Relaxed structures: ScNbSi4

One point defect at a time was put into ScNbSi4: Sc vacancy; Nb vacancy; C interstitial. The perfect cell has 24 atoms. Its lattice was held, and the atoms relaxed.

A neutral Sc vacancy in ScNbSi4 (I4/mmm), 24-atom cell, relaxed in PBEsol (GPAW):
{"group": "I4/mmm", "cell": {"a": 7.201, "c": 15.852}, "sites": [["Nb", "4c", 0, 0.5, 0], ["Nb", "4e", 0, 0, 0.2513], ["Sc", "2b", 0, 0, 0.5], ["Sc", "4d", 0, 0.5, 0.25], ["Si", "16n", 0, 0.2402, 0.1176], ["Si", "16n", 0, 0.2513, 0.3753]]}

A neutral Nb vacancy in ScNbSi4 (I4/mmm), 24-atom cell, relaxed in PBEsol (GPAW):
{"group": "I4/mmm", "cell": {"a": 7.201, "c": 15.852}, "sites": [["Nb", "2b", 0, 0, 0.5], ["Nb", "4d", 0, 0.5, 0.25], ["Sc", "4c", 0, 0.5, 0], ["Sc", "4e", 0, 0, 0.252], ["Si", "16n", 0, 0.2457, 0.1241], ["Si", "16n", 0, 0.2539, 0.3755]]}

A neutral C interstitial in ScNbSi4 (I4/mmm), 24-atom cell, relaxed in PBEsol (GPAW):
{"group": "C2", "cell": {"a": 10.184, "b": 15.852, "c": 7.201, "beta": 135.0}, "sites": [["C", "2b", 0, 0.5519, 0.5], ["Nb", "4c", 0.224, 0.5155, 0.9388], ["Nb", "4c", 0.2488, 0.2526, 0.4984], ["Sc", "4c", 0.239, 0.5107, 0.5056], ["Sc", "4c", 0.2475, 0.2552, 0.9963], ["Si", "4c", 0.0001, 0.3811, 0.2341], ["Si", "4c", 0.0013, 0.1283, 0.6866], ["Si", "4c", 0.0026, 0.8847, 0.757], ["Si", "4c", 0.0033, 0.6418, 0.3207], ["Si", "4c", 0.1695, 0.138, 0.1729], ["Si", "4c", 0.206, 0.628, 0.2036], ["Si", "4c", 0.239, 0.8843, 0.7403], ["Si", "4c", 0.2479, 0.3789, 0.7476]]}
